Monoclinic ZnNSe3 from first principles

This crystal was derived from ZnNTe3 (C2/m; itself made from ZnPS3 by substitution) by replacing Te by Se.

How was it computed?
PBE+D3(BJ): plane-wave DFT (Quantum ESPRESSO), gave the structure

Computing times, on virtual CPUs of a shared server
Method | k-points | One run
PBE+D3(BJ) (Quantum ESPRESSO) | 6×6×5 | 1.9 min on 8 CPUs
One run is the wall time to compute the 10-atom cell from scratch, at fixed geometry with those k-points, plus any analysis of its bands, orbitals and charges, which differs between methods.

A machine-learned potential finds that this structure, once disturbed, distorts and gains at least 36 meV per atom. The density of states is a broadened average over interpolated bands, and can be 20% or more from the value at the Fermi level itself.

Where are the atoms?
The crystal is monoclinic (C2/m). Its primitive cell in POSCAR format:
ZnNSe3
1.0
2.9544 -5.0971 -0.0521
2.9544 5.0971 -0.0521
-2.0683 0 6.4712
N Zn Se
2 2 6
Direct
0.9239 0.9239 0.7983
0.0761 0.0761 0.2017
0.6671 0.3329 0
0.3329 0.6671 0
0.5918 0.9044 0.7403
0.0956 0.4082 0.2597
0.7836 0.7836 0.2562
0.2164 0.2164 0.7438
0.4082 0.0956 0.2597
0.9044 0.5918 0.7403

What does the calculation predict?
Formation energy (eV/atom): PBE+D3(BJ) gives 0.263
Volume per atom (Å³): PBE+D3(BJ) gives 19.38
Density of states at E_F (states/eV per atom): PBE+D3(BJ) gives 0.24

It has no band gap in PBE+D3(BJ), and the states at the Fermi level are mainly Se p.

What is known of its stability?
In PBE+D3(BJ) it is unstable against its elements.